Relaxed structures: Hg2NbF6

Films of Hg2NbF6 with (10-10) faces were cut to different thicknesses. Each has the bulk's composition, and bare surfaces. Indices refer to the conventional cell of the ordered crystal (P-31m). The in-plane lattice was held at the bulk's, and all atoms relaxed.

Hg2NbF6 (P-31m), relaxed in PBEsol:
{"group": "P-31m", "cell": {"a": 4.996, "c": 6.954}, "sites": [["F", "6k", 0, 0.3068, 0.3374], ["Hg", "2c", "1/3", "2/3", 0], ["Nb", "1b", 0, 0, 0.5]]}

Hg2NbF6 (P-31m), relaxed in r2SCAN+D3(BJ)-ATM:
{"group": "P-31m", "cell": {"a": 4.947, "c": 6.985}, "sites": [["F", "6k", 0, 0.3101, 0.3382], ["Hg", "2c", "1/3", "2/3", 0], ["Nb", "1b", 0, 0, 0.5]]}

The (10-10) surface of Hg2NbF6 (P-31m), 4.3 Å film, relaxed in r2SCAN:
9
Lattice="4.98 0 0 0 7 0 0 0 15.884" pbc="T T F"
Hg 0 0 6.571
F 1.771 2.352 6.598
F 3.209 4.648 6.598
F 4.068 2.429 7.942
Nb 2.49 3.5 7.942
F 0.912 4.571 7.942
Hg 0 0 9.313
F 1.771 2.352 9.286
F 3.209 4.648 9.286

The (10-10) surface of Hg2NbF6 (P-31m), 4.3 Å film, relaxed in PBEsol:
9
Lattice="4.9956 0 0 0 6.9539 0 0 0 15.884" pbc="T T F"
Hg 0 0 6.579
F 1.766 2.341 6.597
F 3.23 4.613 6.597
F 4.064 2.391 7.942
Nb 2.498 3.477 7.942
F 0.932 4.563 7.942
Hg 0 0 9.305
F 1.766 2.341 9.287
F 3.23 4.613 9.287

The (10-10) surface of Hg2NbF6 (P-31m), 8.7 Å film, relaxed in r2SCAN:
18
Lattice="4.98 0 0 0 7 0 0 0 20.2101" pbc="T T F"
F 1.783 2.375 6.51
F 3.197 4.625 6.51
Hg 0 0 6.615
F 4.064 2.431 7.931
Nb 2.49 3.5 7.868
F 0.916 4.569 7.931
F 1.756 2.314 9.187
F 3.224 4.686 9.187
Hg 0 0 9.381
Hg 2.49 0 10.829
F 4.246 2.314 11.023
F 0.734 4.686 11.023
F 1.574 2.431 12.279
Nb 0 3.5 12.342
F 3.406 4.569 12.279
Hg 2.49 0 13.596
F 4.273 2.375 13.7
F 0.707 4.625 13.7

The (10-10) surface of Hg2NbF6 (P-31m), 8.7 Å film, relaxed in PBEsol:
18
Lattice="4.9956 0 0 0 6.9539 0 0 0 20.2101" pbc="T T F"
F 1.786 2.353 6.433
F 3.209 4.601 6.433
Hg 0 0 6.654
Nb 2.498 3.477 7.787
F 4.073 2.415 7.854
F 0.922 4.539 7.854
F 1.776 2.289 9.111
F 3.219 4.665 9.111
Hg 0 0 9.404
Hg 2.498 0 10.807
F 4.274 2.289 11.099
F 0.722 4.665 11.099
F 1.576 2.415 12.356
Nb 0 3.477 12.423
F 3.42 4.539 12.356
Hg 2.498 0 13.556
F 4.284 2.353 13.777
F 0.711 4.601 13.777

The (10-10) surface of Hg2NbF6 (P-31m), 13.0 Å film, relaxed in r2SCAN:
27
Lattice="4.98 0 0 0 7 0 0 0 24.5361" pbc="T T F"
F 1.795 2.361 6.447
F 3.185 4.639 6.447
Hg 0 0 6.733
Nb 2.49 3.5 7.801
F 4.068 2.439 7.867
F 0.912 4.561 7.867
F 1.749 2.323 9.122
F 3.231 4.677 9.122
Hg 0 0 9.478
Hg 2.49 0 10.785
F 4.194 2.391 10.933
F 0.786 4.609 10.933
F 1.514 2.337 12.268
Nb 0 3.5 12.268
F 3.466 4.663 12.268
F 4.194 2.391 13.603
F 0.786 4.609 13.603
Hg 2.49 0 13.751
Hg 0 0 15.059
F 1.749 2.323 15.414
F 3.231 4.677 15.414
F 4.068 2.439 16.669
Nb 2.49 3.5 16.735
F 0.912 4.561 16.669
Hg 0 0 17.803
F 1.795 2.361 18.089
F 3.185 4.639 18.089

The (10-10) surface of Hg2NbF6 (P-31m), 13.0 Å film, relaxed in PBEsol:
27
Lattice="4.9956 0 0 0 6.9539 0 0 0 24.5361" pbc="T T F"
F 1.799 2.328 6.326
F 3.197 4.626 6.326
Hg 0 0 6.798
F 4.084 2.432 7.72
Nb 2.498 3.477 7.669
F 0.911 4.522 7.72
F 1.783 2.299 9
F 3.213 4.655 9
Hg 0 0 9.519
Hg 2.498 0 10.795
F 4.222 2.364 10.931
F 0.774 4.59 10.931
F 1.522 2.33 12.268
Nb 0 3.477 12.268
F 3.474 4.624 12.268
F 4.222 2.364 13.605
F 0.774 4.59 13.605
Hg 2.498 0 13.741
Hg 0 0 15.017
F 1.783 2.299 15.536
F 3.213 4.655 15.536
F 4.084 2.432 16.816
F 0.911 4.522 16.816
Nb 2.498 3.477 16.868
Hg 0 0 17.739
F 1.799 2.328 18.21
F 3.197 4.626 18.21

The (10-10) surface of Hg2NbF6 (P-31m), 17.3 Å film, relaxed in r2SCAN:
36
Lattice="4.98 0 0 0 7 0 0 0 28.8621" pbc="T T F"
F 1.799 2.354 6.444
F 3.181 4.646 6.444
Hg 0 0 6.785
Nb 2.49 3.5 7.796
F 4.075 2.45 7.852
F 0.905 4.55 7.852
F 1.762 2.315 9.117
F 3.218 4.685 9.117
Hg 0 0 9.524
Hg 2.49 0 10.85
F 4.186 2.41 10.887
F 0.794 4.59 10.887
Nb 0 3.5 12.231
F 1.496 2.313 12.255
F 3.484 4.687 12.255
F 4.161 2.397 13.551
F 0.819 4.603 13.551
Hg 2.49 0 13.812
Hg 0 0 15.05
F 1.671 2.397 15.311
F 3.309 4.603 15.311
F 3.986 2.313 16.607
Nb 2.49 3.5 16.631
F 0.994 4.687 16.607
Hg 0 0 18.012
F 1.696 2.41 17.975
F 3.284 4.59 17.975
Hg 2.49 0 19.339
F 4.252 2.315 19.745
F 0.728 4.685 19.745
F 1.585 2.45 21.01
F 3.395 4.55 21.01
Nb 0 3.5 21.067
Hg 2.49 0 22.077
F 4.289 2.354 22.418
F 0.691 4.646 22.418

The (10-10) surface of Hg2NbF6 (P-31m), 17.3 Å film, relaxed in PBEsol:
36
Lattice="4.9956 0 0 0 6.9539 0 0 0 28.8621" pbc="T T F"
F 1.799 2.319 6.313
F 3.196 4.635 6.313
Hg 0 0 6.855
Nb 2.498 3.477 7.649
F 4.09 2.44 7.682
F 0.905 4.514 7.682
F 1.796 2.295 8.983
F 3.2 4.659 8.983
Hg 0 0 9.57
F 4.208 2.39 10.848
F 0.788 4.563 10.848
Hg 2.498 0 10.864
F 1.495 2.294 12.226
Nb 0 3.477 12.199
F 3.501 4.66 12.226
F 4.175 2.375 13.514
F 0.821 4.579 13.514
Hg 2.498 0 13.821
Hg 0 0 15.041
F 1.677 2.375 15.348
F 3.318 4.579 15.348
F 3.992 2.294 16.636
F 1.003 4.66 16.636
Nb 2.498 3.477 16.664
Hg 0 0 17.998
F 1.71 2.39 18.014
F 3.285 4.563 18.014
Hg 2.498 0 19.292
F 4.294 2.295 19.879
F 0.702 4.659 19.879
F 1.593 2.44 21.181
Nb 0 3.477 21.213
F 3.403 4.514 21.181
Hg 2.498 0 22.007
F 4.297 2.319 22.549
F 0.698 4.635 22.549

The (10-10) surface of Hg2NbF6 (P-31m), 17.3 Å film, relaxed in r2SCAN+D3(BJ)-ATM:
36
Lattice="4.947 0 0 0 6.9842 0 0 0 28.8621" pbc="T T F"
F 1.786 2.348 6.498
F 3.161 4.637 6.498
Hg 0 0 6.804
F 4.056 2.439 7.912
Nb 2.473 3.492 7.852
F 0.891 4.545 7.912
F 1.741 2.308 9.172
F 3.206 4.676 9.172
Hg 0 0 9.541
Hg 2.473 0 10.875
F 4.152 2.402 10.905
F 0.795 4.582 10.905
Nb 0 3.492 12.248
F 1.497 2.308 12.27
F 3.45 4.677 12.27
F 4.131 2.389 13.568
F 0.816 4.595 13.568
Hg 2.473 0 13.804
Hg 0 0 15.058
F 1.658 2.389 15.294
F 3.289 4.595 15.294
F 3.97 2.308 16.592
Nb 2.473 3.492 16.614
F 0.977 4.677 16.592
Hg 0 0 17.987
F 1.678 2.402 17.957
F 3.269 4.582 17.957
Hg 2.473 0 19.321
F 4.215 2.308 19.69
F 0.732 4.676 19.69
F 1.582 2.439 20.95
Nb 0 3.492 21.01
F 3.365 4.545 20.95
Hg 2.473 0 22.058
F 4.259 2.348 22.364
F 0.688 4.637 22.364
